Relaxed structures: TaNO

In TaNO, one Ta atom in 16 (next to 4 N and 2 O) was replaced by Na, Pb or Bi. All runs used one cell of 48 atoms, in which the atoms and the lattice relaxed.

TaNO (C2/m), relaxed in r2SCAN+rVV10:
{"group": "C2/m", "cell": {"a": 13.037, "b": 3.851, "c": 6.711, "beta": 107.69}, "sites": [["N", "4i", 0.0543, 0, 0.863], ["N", "4i", 0.2412, 0.5, 0.8523], ["O", "4i", 0.1354, 0.5, 0.2106], ["O", "4i", 0.1403, 0, 0.5062], ["Ta", "4i", 0.1023, 0, 0.2072], ["Ta", "4i", 0.1888, 0, 0.8045]]}

TaNO (C2/m), relaxed in r2SCANh:
{"group": "C2/m", "cell": {"a": 13.032, "b": 3.849, "c": 6.71, "beta": 107.67}, "sites": [["N", "4i", 0.0544, 0, 0.8636], ["N", "4i", 0.2415, 0.5, 0.8525], ["O", "4i", 0.1356, 0.5, 0.2114], ["O", "4i", 0.1399, 0, 0.5064], ["Ta", "4i", 0.1023, 0, 0.2078], ["Ta", "4i", 0.1886, 0, 0.8046]]}

Na substituting for Ta (next to 4 N and 2 O) in TaNO (C2/m), 1 in 16, relaxed in r2SCAN:
48
Lattice="0 7.7632 0 1.9264 3.8816 -6.4699 -13.2209 0 -0.252" pbc="T T T"
N 0.931 3.882 -5.816
N -1.457 5.843 -5.751
N -1.457 9.684 -5.751
N -8.268 3.882 -5.556
N -5.639 5.786 -5.552
N 1.036 7.763 -5.619
N -5.639 9.741 -5.552
Ta -0.938 3.882 -5.51
Ta -7.552 5.8 -5.356
N -8.125 7.763 -5.365
Ta -7.552 9.727 -5.356
Ta -10.437 3.882 -5.269
O -3.299 3.882 -5.27
O -9.985 5.845 -5.334
Ta -3.78 5.781 -5.307
O -3.224 7.763 -5.282
Ta -1.174 7.763 -5.265
O -9.985 9.681 -5.334
Ta -3.78 9.745 -5.307
Ta -10.034 7.763 -5.027
O -10.946 3.882 -3.586
O -0.965 3.882 -3.572
O -7.571 2.059 -3.374
O -7.571 5.704 -3.374
O -3.687 5.848 -3.354
O -0.864 7.763 -3.45
O -3.687 9.678 -3.354
O -10.25 7.763 -3.196
Ta -1.276 3.882 -1.751
Na -10.363 3.882 -1.551
Ta -7.585 1.972 -1.501
O -1.19 1.955 -1.528
Ta -7.585 5.792 -1.501
O -1.19 5.808 -1.528
O -7.816 7.763 -1.515
Ta -3.787 1.886 -1.449
Ta -3.787 5.877 -1.449
Ta -0.733 7.763 -1.405
O -7.7 3.882 -1.317
Ta -10.176 7.763 -1.258
N -3.163 3.882 -1.232
N -12.133 7.763 -1.233
N -3.127 7.763 -1.151
N -5.603 1.892 -0.983
N -5.603 5.871 -0.983
N -9.554 1.856 -0.929
N -9.554 5.907 -0.929
N -0.027 3.882 -0.042

Pb substituting for Ta (next to 4 N and 2 O) in TaNO (C2/m), 1 in 16, spin-polarized, relaxed in HSE06:
48
Lattice="0 7.6861 0 2.0373 3.8431 -6.4472 -13.1736 0 -0.0081" pbc="T T T"
N 1.03 3.843 -5.665
N -5.519 5.691 -5.551
N -5.519 9.681 -5.551
N -8.026 3.843 -5.518
N -1.462 5.754 -5.497
N 0.976 7.686 -5.502
N -1.462 9.618 -5.497
N -7.973 7.686 -5.301
Ta -10.224 3.843 -5.239
Ta -0.829 3.843 -5.202
O -9.762 5.784 -5.166
Ta -10.313 7.686 -5.153
Ta -0.891 7.686 -5.186
O -9.762 9.588 -5.166
Ta -7.389 5.706 -5.139
Ta -3.616 5.753 -5.085
O -3.216 7.686 -5.087
Ta -3.616 9.62 -5.085
Ta -7.389 9.666 -5.139
O -3.161 3.843 -5.03
O -10.453 3.843 -3.434
O -0.75 3.843 -3.276
O -0.877 7.686 -3.281
O -3.764 1.914 -3.17
O -7.397 5.795 -3.247
O -3.764 5.772 -3.17
O -10.258 7.686 -3.179
O -7.397 9.577 -3.247
O -1.409 1.914 -1.392
Pb -10.371 3.843 -1.421
Ta -0.966 3.843 -1.374
O -1.409 5.772 -1.392
O -7.968 7.686 -1.353
Ta -0.934 7.686 -1.362
Ta -7.462 1.922 -1.298
Ta -3.707 1.912 -1.256
O -7.714 3.843 -1.348
Ta -7.462 5.764 -1.298
Ta -3.707 5.775 -1.256
Ta -10.263 7.686 -1.306
N -12.16 7.686 -0.985
N -9.625 1.932 -0.892
N -3.115 3.843 -0.939
N -9.625 5.754 -0.892
N -3.108 7.686 -0.945
N -5.573 1.875 -0.844
N -12.336 3.843 -0.766
N -5.573 5.811 -0.844

Pb substituting for Ta (next to 4 N and 2 O) in TaNO (C2/m), 1 in 16, spin-polarized, relaxed in PBEsol:
48
Lattice="0 7.7057 0 2.0323 3.8528 -6.4466 -13.1368 0 -0.0068" pbc="T T T"
N 1.019 3.853 -5.651
N -8.008 3.853 -5.531
N -5.524 5.735 -5.537
N -1.446 5.771 -5.491
N 0.989 7.706 -5.515
N -1.446 9.64 -5.491
N -5.524 9.676 -5.537
N -7.979 7.706 -5.383
Ta -10.187 3.853 -5.236
Ta -0.85 3.853 -5.184
O -9.721 5.794 -5.172
Ta -0.888 7.706 -5.181
O -9.721 9.617 -5.172
Ta -7.418 5.771 -5.137
Ta -3.624 5.772 -5.096
Ta -10.237 7.706 -5.143
O -3.212 7.706 -5.09
Ta -7.418 9.64 -5.137
Ta -3.624 9.639 -5.096
O -3.166 3.853 -5.044
O -10.422 3.853 -3.432
O -0.77 3.853 -3.267
O -0.876 7.706 -3.275
O -7.372 1.937 -3.238
O -3.742 1.921 -3.167
O -7.372 5.769 -3.238
O -3.742 5.784 -3.167
O -10.247 7.706 -3.191
O -1.405 1.92 -1.376
Pb -10.29 3.853 -1.382
O -1.405 5.786 -1.376
O -7.888 7.706 -1.357
Ta -7.448 1.926 -1.297
Ta -3.68 1.917 -1.256
O -7.701 3.853 -1.318
Ta -0.959 3.853 -1.349
Ta -7.448 5.78 -1.297
Ta -3.68 5.789 -1.256
Ta -10.229 7.706 -1.301
Ta -0.931 7.706 -1.349
N -12.138 7.706 -0.99
N -9.578 1.889 -0.929
N -3.12 3.853 -0.93
N -9.578 5.816 -0.929
N -3.109 7.706 -0.94
N -5.55 1.882 -0.834
N -12.292 3.853 -0.784
N -5.55 5.824 -0.834

Pb substituting for Ta (next to 4 N and 2 O) in TaNO (C2/m), 1 in 16, spin-polarized, relaxed in r2SCAN:
48
Lattice="0 7.6941 0 2.0408 3.847 -6.4638 -13.1961 0 -0.0083" pbc="T T T"
N 1.031 3.847 -5.679
N -5.53 5.7 -5.558
N -5.53 9.688 -5.558
N -8.04 3.847 -5.529
N -1.463 5.76 -5.509
N 0.979 7.694 -5.5
N -1.463 9.628 -5.509
Ta -10.244 3.847 -5.252
N -7.981 7.694 -5.334
Ta -0.83 3.847 -5.219
O -9.781 5.789 -5.185
Ta -10.33 7.694 -5.168
Ta -0.891 7.694 -5.199
O -9.781 9.599 -5.185
Ta -7.405 5.718 -5.149
Ta -3.627 5.759 -5.093
O -3.231 7.694 -5.105
Ta -3.627 9.629 -5.093
Ta -7.405 9.671 -5.149
O -3.175 3.847 -5.05
O -10.482 3.847 -3.446
O -0.755 3.847 -3.287
O -7.417 5.8 -3.251
O -0.897 7.694 -3.29
O -7.417 9.588 -3.251
O -3.763 1.916 -3.177
O -3.763 5.778 -3.177
O -10.254 7.694 -3.191
O -1.406 1.917 -1.391
Pb -10.377 3.847 -1.418
Ta -0.965 3.847 -1.385
O -1.406 5.777 -1.391
O -7.961 7.694 -1.351
Ta -0.935 7.694 -1.369
Ta -7.47 1.922 -1.3
Ta -3.713 1.914 -1.258
O -7.735 3.847 -1.344
Ta -7.47 5.772 -1.3
Ta -3.713 5.78 -1.258
Ta -10.286 7.694 -1.313
N -12.184 7.694 -0.998
N -3.117 7.694 -0.95
N -9.638 1.918 -0.898
N -5.581 1.881 -0.852
N -3.12 3.847 -0.942
N -9.638 5.777 -0.898
N -5.581 5.814 -0.852
N -12.361 3.847 -0.771

Pb substituting for Ta (next to 4 N and 2 O) in TaNO (C2/m), 1 in 16, spin-polarized, relaxed in r2SCAN+rVV10:
48
Lattice="0 7.6821 0 2.0365 3.841 -6.4522 -13.1669 0 -0.0077" pbc="T T T"
N 1.029 3.841 -5.67
N -8.022 3.841 -5.518
N -5.519 5.688 -5.547
N -1.457 5.751 -5.499
N 0.979 7.682 -5.495
N -1.457 9.613 -5.499
N -5.519 9.676 -5.547
N -7.964 7.682 -5.325
Ta -10.221 3.841 -5.244
Ta -0.831 3.841 -5.205
O -9.754 5.779 -5.174
Ta -10.301 7.682 -5.158
Ta -0.891 7.682 -5.19
O -9.754 9.585 -5.174
Ta -7.393 5.709 -5.137
Ta -3.617 5.75 -5.088
O -3.221 7.682 -5.099
Ta -3.617 9.614 -5.088
Ta -7.393 9.656 -5.137
O -3.161 3.841 -5.038
O -10.468 3.841 -3.439
O -0.749 3.841 -3.278
O -0.897 7.682 -3.284
O -3.755 1.912 -3.173
O -7.405 5.796 -3.242
O -3.755 5.77 -3.173
O -10.227 7.682 -3.187
O -7.405 9.568 -3.242
O -1.405 1.914 -1.388
Pb -10.348 3.841 -1.418
Ta -0.961 3.841 -1.377
O -1.405 5.768 -1.388
Ta -0.935 7.682 -1.365
Ta -7.456 1.918 -1.294
Ta -3.701 1.911 -1.258
O -7.724 3.841 -1.343
Ta -7.456 5.764 -1.294
Ta -3.701 5.771 -1.258
Ta -10.26 7.682 -1.31
O -7.948 7.682 -1.345
N -12.157 7.682 -0.997
N -9.619 1.915 -0.895
N -3.115 3.841 -0.942
N -9.619 5.767 -0.895
N -3.111 7.682 -0.95
N -5.568 1.876 -0.849
N -12.328 3.841 -0.769
N -5.568 5.806 -0.849

Pb substituting for Ta (next to 4 N and 2 O) in TaNO (C2/m), 1 in 16, spin-polarized, relaxed in r2SCANh:
48
Lattice="0 7.6785 0 2.0372 3.8392 -6.4502 -13.1635 0 -0.0052" pbc="T T T"
N 1.03 3.839 -5.668
N -8.019 3.839 -5.515
N -5.514 5.685 -5.549
N -1.459 5.748 -5.498
N 0.976 7.678 -5.496
N -1.459 9.609 -5.498
N -5.514 9.672 -5.549
N -7.961 7.678 -5.305
Ta -10.217 3.839 -5.236
Ta -0.826 3.839 -5.204
O -9.756 5.778 -5.169
Ta -10.305 7.678 -5.153
Ta -0.889 7.678 -5.187
O -9.756 9.579 -5.169
Ta -7.382 5.7 -5.137
Ta -3.614 5.747 -5.082
O -3.217 7.678 -5.092
Ta -3.614 9.61 -5.082
Ta -7.382 9.657 -5.137
O -3.16 3.839 -5.033
O -10.448 3.839 -3.433
O -0.75 3.839 -3.278
O -0.889 7.678 -3.283
O -3.755 1.911 -3.171
O -7.396 5.791 -3.244
O -3.755 5.767 -3.171
O -10.235 7.678 -3.181
O -7.396 9.566 -3.244
O -1.405 1.913 -1.39
Pb -10.354 3.839 -1.417
Ta -0.961 3.839 -1.379
O -1.405 5.766 -1.39
Ta -0.931 7.678 -1.365
Ta -7.454 1.918 -1.299
Ta -3.704 1.91 -1.257
O -7.717 3.839 -1.345
Ta -7.454 5.76 -1.299
Ta -3.704 5.768 -1.257
Ta -10.257 7.678 -1.308
O -7.953 7.678 -1.348
N -12.151 7.678 -0.988
N -9.617 1.923 -0.89
N -3.113 3.839 -0.94
N -9.617 5.756 -0.89
N -3.108 7.678 -0.946
N -5.568 1.875 -0.847
N -12.326 3.839 -0.766
N -5.568 5.803 -0.847

Bi substituting for Ta (next to 4 N and 2 O) in TaNO (C2/m), 1 in 16, relaxed in HSE06:
48
Lattice="0 7.6911 0 2.035 3.8455 -6.4413 -13.1192 0 0.0042" pbc="T T T"
N 1.04 3.846 -5.624
N -5.512 5.742 -5.555
N -5.512 9.64 -5.555
N -7.981 3.846 -5.525
N -1.442 5.764 -5.486
N 1.017 7.691 -5.543
N -1.442 9.619 -5.486
N -7.981 7.691 -5.436
Ta -10.162 3.846 -5.172
Ta -0.825 3.846 -5.195
Ta -0.846 7.691 -5.176
O -9.7 5.777 -5.111
Ta -7.389 5.766 -5.118
Ta -3.609 5.764 -5.08
Ta -10.202 7.691 -5.108
O -3.187 7.691 -5.064
O -9.7 9.605 -5.111
Ta -7.389 9.616 -5.118
Ta -3.609 9.618 -5.08
O -3.159 3.846 -5.037
O -10.357 3.846 -3.332
O -0.757 3.846 -3.27
O -0.822 7.691 -3.269
O -3.753 1.919 -3.163
O -7.333 5.766 -3.237
O -3.753 5.772 -3.163
O -10.289 7.691 -3.174
O -7.333 9.616 -3.237
O -1.402 1.916 -1.392
Ta -0.963 3.846 -1.375
O -1.402 5.775 -1.392
O -7.899 7.691 -1.357
Ta -0.938 7.691 -1.353
Ta -7.433 1.917 -1.296
Ta -3.685 1.919 -1.251
Bi -10.277 3.846 -1.3
O -7.779 3.846 -1.346
Ta -7.433 5.774 -1.296
Ta -3.685 5.772 -1.251
Ta -10.259 7.691 -1.288
N -9.598 1.9 -0.954
N -9.598 5.791 -0.954
N -3.099 3.846 -0.937
N -12.134 7.691 -0.926
N -3.095 7.691 -0.938
N -5.55 1.898 -0.836
N -12.255 3.846 -0.786
N -5.55 5.793 -0.836

Bi substituting for Ta (next to 4 N and 2 O) in TaNO (C2/m), 1 in 16, relaxed in PBEsol:
48
Lattice="0 7.7073 0 2.0319 3.8537 -6.4359 -13.1287 0 -0.0051" pbc="T T T"
N 1.034 3.854 -5.618
N -7.986 3.854 -5.526
N -5.52 5.745 -5.537
N -1.44 5.776 -5.485
N 1.012 7.707 -5.53
N -1.44 9.638 -5.485
N -5.52 9.67 -5.537
N -7.98 7.707 -5.442
Ta -10.17 3.854 -5.202
Ta -0.839 3.854 -5.203
Ta -0.861 7.707 -5.18
O -3.163 3.854 -5.051
O -9.711 5.79 -5.131
Ta -7.406 5.775 -5.117
Ta -3.609 5.776 -5.089
Ta -10.212 7.707 -5.121
O -3.195 7.707 -5.073
O -9.711 9.625 -5.131
Ta -7.406 9.64 -5.117
Ta -3.609 9.639 -5.089
O -10.37 3.854 -3.361
O -0.773 3.854 -3.272
O -0.842 7.707 -3.269
O -3.738 1.925 -3.165
O -7.368 5.779 -3.23
O -3.738 5.782 -3.165
O -10.268 7.707 -3.181
O -7.368 9.635 -3.23
O -1.405 1.92 -1.385
Ta -0.976 3.854 -1.376
O -1.405 5.788 -1.385
O -7.881 7.707 -1.352
Ta -7.445 1.919 -1.285
Ta -3.681 1.923 -1.25
Bi -10.276 3.854 -1.312
O -7.787 3.854 -1.333
Ta -7.445 5.788 -1.285
Ta -3.681 5.784 -1.25
Ta -10.259 7.707 -1.292
Ta -0.948 7.707 -1.348
N -12.147 7.707 -0.951
N -9.598 1.884 -0.942
N -3.107 3.854 -0.938
N -9.598 5.823 -0.942
N -3.106 7.707 -0.942
N -5.553 1.91 -0.843
N -12.277 3.854 -0.794
N -5.553 5.797 -0.843

Bi substituting for Ta (next to 4 N and 2 O) in TaNO (C2/m), 1 in 16, relaxed in r2SCAN:
48
Lattice="0 7.7021 0 2.0402 3.851 -6.4605 -13.1452 0 0.0066" pbc="T T T"
N 1.042 3.851 -5.64
N -5.521 5.746 -5.56
N -5.521 9.658 -5.56
N -7.995 3.851 -5.536
N -1.442 5.772 -5.499
N 1.018 7.702 -5.543
N -1.442 9.632 -5.499
N -7.985 7.702 -5.45
Ta -10.184 3.851 -5.19
Ta -0.824 3.851 -5.217
Ta -0.849 7.702 -5.192
O -3.172 3.851 -5.057
O -9.725 5.786 -5.132
Ta -7.399 5.771 -5.13
Ta -3.618 5.772 -5.089
Ta -10.228 7.702 -5.122
O -3.201 7.702 -5.081
O -9.725 9.618 -5.132
Ta -7.399 9.633 -5.13
Ta -3.618 9.632 -5.089
O -10.383 3.851 -3.349
O -0.76 3.851 -3.284
O -0.837 7.702 -3.279
O -3.751 1.923 -3.17
O -7.357 5.771 -3.242
O -3.751 5.779 -3.17
O -10.288 7.702 -3.183
O -7.357 9.633 -3.242
O -1.401 1.919 -1.393
Ta -0.966 3.851 -1.391
O -1.401 5.783 -1.393
O -7.888 7.702 -1.356
Ta -0.94 7.702 -1.362
Ta -7.445 1.918 -1.301
Ta -3.695 1.922 -1.253
Bi -10.292 3.851 -1.303
O -7.796 3.851 -1.339
Ta -7.445 5.784 -1.301
Ta -3.695 5.78 -1.253
Ta -10.283 7.702 -1.293
N -9.61 1.887 -0.949
N -3.106 3.851 -0.941
N -9.61 5.815 -0.949
N -12.161 7.702 -0.937
N -3.106 7.702 -0.943
N -5.561 1.907 -0.841
N -12.29 3.851 -0.783
N -5.561 5.795 -0.841

Bi substituting for Ta (next to 4 N and 2 O) in TaNO (C2/m), 1 in 16, relaxed in r2SCAN+rVV10:
48
Lattice="0 7.688 0 2.0372 3.844 -6.4497 -13.1185 0 0.009" pbc="T T T"
N 1.042 3.844 -5.631
N -7.976 3.844 -5.525
N -5.509 5.734 -5.549
N -1.436 5.761 -5.489
N 1.018 7.688 -5.539
N -5.509 9.642 -5.549
N -1.436 9.615 -5.489
N -7.967 7.688 -5.437
Ta -10.161 3.844 -5.183
Ta -0.824 3.844 -5.204
Ta -0.848 7.688 -5.181
O -9.699 5.775 -5.121
Ta -7.387 5.761 -5.117
Ta -3.608 5.761 -5.084
Ta -10.203 7.688 -5.114
O -3.188 7.688 -5.074
O -9.699 9.601 -5.121
Ta -7.387 9.615 -5.117
Ta -3.608 9.615 -5.084
O -3.157 3.844 -5.046
O -10.364 3.844 -3.342
O -0.756 3.844 -3.276
O -0.834 7.688 -3.272
O -3.744 1.918 -3.166
O -7.343 5.76 -3.232
O -3.744 5.77 -3.166
O -10.267 7.688 -3.178
O -7.343 9.616 -3.232
O -1.4 1.915 -1.39
Ta -0.964 3.844 -1.384
O -1.4 5.773 -1.39
O -7.882 7.688 -1.354
Ta -0.938 7.688 -1.356
Ta -7.432 1.914 -1.293
Ta -3.685 1.918 -1.253
Bi -10.268 3.844 -1.303
O -7.787 3.844 -1.335
Ta -7.432 5.774 -1.293
Ta -3.685 5.77 -1.253
Ta -10.258 7.688 -1.29
N -9.593 1.886 -0.945
N -3.102 3.844 -0.94
N -9.593 5.802 -0.945
N -12.136 7.688 -0.933
N -3.101 7.688 -0.941
N -5.549 1.901 -0.838
N -12.26 3.844 -0.781
N -5.549 5.787 -0.838

Bi substituting for Ta (next to 4 N and 2 O) in TaNO (C2/m), 1 in 16, relaxed in r2SCANh:
48
Lattice="0 7.6834 0 2.0361 3.8417 -6.4462 -13.1118 0 0.0089" pbc="T T T"
N 1.042 3.842 -5.627
N -5.507 5.735 -5.553
N -5.507 9.632 -5.553
N -7.974 3.842 -5.524
N -1.438 5.758 -5.487
N 1.017 7.683 -5.539
N -1.438 9.609 -5.487
N -7.968 7.683 -5.436
Ta -10.156 3.842 -5.172
Ta -0.821 3.842 -5.2
Ta -0.845 7.683 -5.178
O -9.696 5.771 -5.114
Ta -7.381 5.759 -5.117
Ta -3.608 5.758 -5.078
Ta -10.198 7.683 -5.108
O -3.186 7.683 -5.068
O -9.696 9.595 -5.114
Ta -7.381 9.608 -5.117
Ta -3.608 9.609 -5.078
O -3.158 3.842 -5.041
O -10.349 3.842 -3.332
O -0.757 3.842 -3.273
O -0.83 7.683 -3.27
O -3.745 1.917 -3.163
O -7.332 5.758 -3.234
O -3.745 5.766 -3.163
O -10.27 7.683 -3.175
O -7.332 9.609 -3.234
O -1.399 1.914 -1.391
Ta -0.96 3.842 -1.382
O -1.399 5.769 -1.391
O -7.885 7.683 -1.355
Ta -0.935 7.683 -1.357
Ta -7.426 1.914 -1.297
Ta -3.685 1.917 -1.252
Bi -10.266 3.842 -1.298
O -7.78 3.842 -1.341
Ta -7.426 5.769 -1.297
Ta -3.685 5.766 -1.252
Ta -10.255 7.683 -1.289
N -9.591 1.892 -0.95
N -9.591 5.792 -0.95
N -3.098 3.842 -0.938
N -12.128 7.683 -0.927
N -3.096 7.683 -0.938
N -5.547 1.898 -0.837
N -12.251 3.842 -0.782
N -5.547 5.785 -0.837
